Trigonal InGa4P2As3 from first principles

This crystal was derived from InGa4P2Sb3 (R3m; itself made from InGa4Sb5 by substitution) by replacing Sb by As.

VASP relaxed the cell in PBEsol, with PBE PAW potentials (P, Ga_d, As, In_d), a 450 eV cutoff, Gaussian smearing of 0.1 eV. A copy was also relaxed with the machine-learned potential PET-MAD-S 1.6.

Computing times, on virtual CPUs of a shared server
Method | k-points | One run
PBEsol (VASP) | 8×8×8 | 2.6 min on 4 CPUs
PET-MAD-S 1.6 | n/a | under 1 s on 1 CPU
One run is the wall time to compute the 10-atom cell from scratch, at fixed geometry with those k-points, plus any analysis of its bands, orbitals and charges, which differs between methods.

The formation energy's elemental references include orthorhombic P.

Property | PBEsol | PET-MAD-S 1.6
Band gap (eV) | 0.54 | n/a
Formation energy (eV/atom) | −0.300 | −0.435
Volume per atom (Å³) | 22.68 | 22.87
Bulk modulus (GPa) | n/a | 66
Harmonic-mean electron mass (m_e) | 0.043 | n/a
Harmonic-mean hole mass (m_e) | 0.10 | n/a

In PBEsol the gap is direct; the valence edge is mainly As p and P p; the conduction edge is mainly Ga s and As s.

At 0 K, PET-MAD-S 1.6 finds no imaginary vibration in a supercell of 40 atoms.

{"space_group": "R3m (No. 160, hexagonal axes)", "abc_angstrom": [4.001, 4.001, 49.07], "angles": [90, 90, 120], "sites": [["P", "3a", 0, 0, 0.5496], ["P", "3a", 0, 0, 0.7538], ["Ga", "3a", 0, 0, 0.9976], ["Ga", "3a", 0, 0, 0.5977], ["Ga", "3a", 0, 0, 0.2015], ["Ga", "3a", 0, 0, 0.8016], ["In", "3a", 0, 0, 0.4012], ["As", "3a", 0, 0, 0.9477], ["As", "3a", 0, 0, 0.1516], ["As", "3a", 0, 0, 0.3477]]}

In has 1 As at 2.63 and 3 P at 2.49 Å.